Relaxed structures: Ta5Ga3

Biaxial strain was applied to Ta5Ga3 in the (110) plane. Positive strain is tensile. The atoms and the rest of the lattice relaxed, so that the only stress is the imposed one.

Ta5Ga3 (I4/mcm), relaxed in r2SCAN (VASP):
{"group": "I4/mcm", "cell": {"a": 10.214, "c": 5.096}, "sites": [["Ga", "4a", 0, 0, 0.25], ["Ga", "8h", 0.1654, 0.3346, 0.5], ["Ta", "4b", 0, 0.5, 0.25], ["Ta", "16k", 0.0756, 0.2216, 0]]}

Ta5Ga3 (I4/mcm), relaxed in PBEsol (GPAW):
{"group": "I4/mcm", "cell": {"a": 10.196, "c": 5.068}, "sites": [["Ga", "4a", 0, 0, 0.25], ["Ga", "8h", 0.1659, 0.3341, 0.5], ["Ta", "4b", 0, 0.5, 0.25], ["Ta", "16k", 0.0755, 0.2222, 0]]}

Ta5Ga3 (I4/mcm), -0.8% biaxial strain in the (110) plane, relaxed in r2SCAN (VASP):
{"group": "Fmmm", "cell": {"a": 5.055, "b": 14.33, "c": 14.518}, "sites": [["Ga", "8f", 0.25, 0.25, 0.25], ["Ga", "8h", 0, 0.1656, 0], ["Ga", "8i", 0, 0, 0.3345], ["Ta", "8g", 0.2496, 0, 0.5], ["Ta", "16m", 0, 0.1013, 0.1766], ["Ta", "16m", 0, 0.1776, 0.3984]]}

Ta5Ga3 (I4/mcm), -0.8% biaxial strain in the (110) plane, relaxed in PBEsol (GPAW):
{"group": "Fmmm", "cell": {"a": 5.027, "b": 14.304, "c": 14.495}, "sites": [["Ga", "8f", 0.25, 0.25, 0.25], ["Ga", "8h", 0, 0.166, 0], ["Ga", "8i", 0, 0, 0.334], ["Ta", "8g", 0.2495, 0, 0.5], ["Ta", "16m", 0, 0.101, 0.1762], ["Ta", "16m", 0, 0.1773, 0.3987]]}

Ta5Ga3 (I4/mcm), +0.8% biaxial strain in the (110) plane, relaxed in r2SCAN (VASP):
{"group": "Fmmm", "cell": {"a": 5.136, "b": 14.374, "c": 14.561}, "sites": [["Ga", "8f", 0.25, 0.25, 0.25], ["Ga", "8h", 0, 0.1654, 0.5], ["Ga", "8i", 0, 0, 0.1653], ["Ta", "8g", 0.2496, 0, 0], ["Ta", "16m", 0, 0.1013, 0.3237], ["Ta", "16m", 0, 0.1775, 0.1015]]}

Ta5Ga3 (I4/mcm), +0.8% biaxial strain in the (110) plane, relaxed in PBEsol (GPAW):
{"group": "Fmmm", "cell": {"a": 5.109, "b": 14.346, "c": 14.534}, "sites": [["Ga", "8f", 0.25, 0.25, 0.25], ["Ga", "8h", 0, 0.1659, 0.5], ["Ga", "8i", 0, 0, 0.1658], ["Ta", "8g", 0.2495, 0, 0], ["Ta", "16m", 0, 0.101, 0.324], ["Ta", "16m", 0, 0.1771, 0.1012]]}

Ta5Ga3 (I4/mcm), +1.6% biaxial strain in the (110) plane, relaxed in r2SCAN (VASP):
{"group": "Fmmm", "cell": {"a": 5.177, "b": 14.305, "c": 14.676}, "sites": [["Ga", "8f", 0.25, 0.25, 0.25], ["Ga", "8h", 0, 0.1654, 0.5], ["Ga", "8i", 0, 0, 0.1652], ["Ta", "8g", 0.2492, 0, 0], ["Ta", "16m", 0, 0.1012, 0.3244], ["Ta", "16m", 0, 0.1779, 0.1016]]}

Ta5Ga3 (I4/mcm), +1.6% biaxial strain in the (110) plane, relaxed in PBEsol (GPAW):
{"group": "Fmmm", "cell": {"a": 5.149, "b": 14.275, "c": 14.65}, "sites": [["Ga", "8f", 0.25, 0.25, 0.25], ["Ga", "8h", 0, 0.1659, 0.5], ["Ga", "8i", 0, 0, 0.1658], ["Ta", "8g", 0.249, 0, 0], ["Ta", "16m", 0, 0.1009, 0.3247], ["Ta", "16m", 0, 0.1776, 0.1014]]}

Ta5Ga3 (I4/mcm), +1.6% biaxial strain in the (110) plane, other dimensions held, relaxed in r2SCAN (VASP):
{"group": "Fmmm", "cell": {"a": 5.177, "b": 14.445, "c": 14.676}, "sites": [["Ga", "8f", 0.25, 0.25, 0.25], ["Ga", "8h", 0, 0.1654, 0.5], ["Ga", "8i", 0, 0, 0.1652], ["Ta", "8g", 0.2495, 0, 0], ["Ta", "16m", 0, 0.1013, 0.3241], ["Ta", "16m", 0, 0.1774, 0.1016]]}

Ta5Ga3 (I4/mcm), +1.6% biaxial strain in the (110) plane, other dimensions held, relaxed in PBEsol (GPAW):
{"group": "Fmmm", "cell": {"a": 5.149, "b": 14.419, "c": 14.65}, "sites": [["Ga", "8f", 0.25, 0.25, 0.25], ["Ga", "8h", 0, 0.1658, 0.5], ["Ga", "8i", 0, 0, 0.1658], ["Ta", "8g", 0.2494, 0, 0], ["Ta", "16m", 0, 0.101, 0.3244], ["Ta", "16m", 0, 0.1771, 0.1013]]}
